Relaxed structures: MnNi3

In MnNi3, one Ni atom in 24 was replaced by Be or Sc. All runs used one cell of 32 atoms, in which the atoms and the lattice relaxed.

Be substituting for Ni in MnNi3 (Pm-3m), 1 in 24, spin-polarized, relaxed in PBEsol:
{"group": "P4/mmm", "cell": {"a": 7.014, "c": 6.953}, "sites": [["Be", "1a", 0, 0, 0], ["Mn", "4j", 0.2503, 0.2503, 0], ["Mn", "4k", 0.2494, 0.2494, 0.5], ["Ni", "1b", 0, 0, 0.5], ["Ni", "1c", 0.5, 0.5, 0], ["Ni", "1d", 0.5, 0.5, 0.5], ["Ni", "2e", 0, 0.5, 0.5], ["Ni", "2f", 0, 0.5, 0], ["Ni", "8s", 0, 0.2474, 0.2456], ["Ni", "8t", 0.2494, 0.5, 0.2499]]}

Be substituting for Ni in MnNi3 (Pm-3m), 1 in 24, spin-polarized, relaxed in r2SCAN:
{"group": "P4/mmm", "cell": {"a": 7.108, "c": 7.031}, "sites": [["Be", "1a", 0, 0, 0], ["Mn", "4j", 0.2506, 0.2506, 0], ["Mn", "4k", 0.2493, 0.2493, 0.5], ["Ni", "1b", 0, 0, 0.5], ["Ni", "1c", 0.5, 0.5, 0], ["Ni", "1d", 0.5, 0.5, 0.5], ["Ni", "2e", 0, 0.5, 0.5], ["Ni", "2f", 0, 0.5, 0], ["Ni", "8s", 0, 0.2476, 0.2466], ["Ni", "8t", 0.2501, 0.5, 0.2502]]}

Sc substituting for Ni in MnNi3 (Pm-3m), 1 in 24, spin-polarized, relaxed in PBEsol:
{"group": "P4/mmm", "cell": {"a": 7.098, "c": 7.013}, "sites": [["Mn", "4j", 0.261, 0.261, 0], ["Mn", "4k", 0.2495, 0.2495, 0.5], ["Ni", "1b", 0, 0, 0.5], ["Ni", "1c", 0.5, 0.5, 0], ["Ni", "1d", 0.5, 0.5, 0.5], ["Ni", "2e", 0, 0.5, 0.5], ["Ni", "2f", 0, 0.5, 0], ["Ni", "8s", 0, 0.2568, 0.2534], ["Ni", "8t", 0.2507, 0.5, 0.253], ["Sc", "1a", 0, 0, 0]]}

Sc substituting for Ni in MnNi3 (Pm-3m), 1 in 24, spin-polarized, relaxed in r2SCAN:
{"group": "P4/mmm", "cell": {"a": 7.188, "c": 7.096}, "sites": [["Mn", "4j", 0.2615, 0.2615, 0], ["Mn", "4k", 0.2501, 0.2501, 0.5], ["Ni", "1b", 0, 0, 0.5], ["Ni", "1c", 0.5, 0.5, 0], ["Ni", "1d", 0.5, 0.5, 0.5], ["Ni", "2e", 0, 0.5, 0.5], ["Ni", "2f", 0, 0.5, 0], ["Ni", "8s", 0, 0.2575, 0.2542], ["Ni", "8t", 0.2511, 0.5, 0.2534], ["Sc", "1a", 0, 0, 0]]}
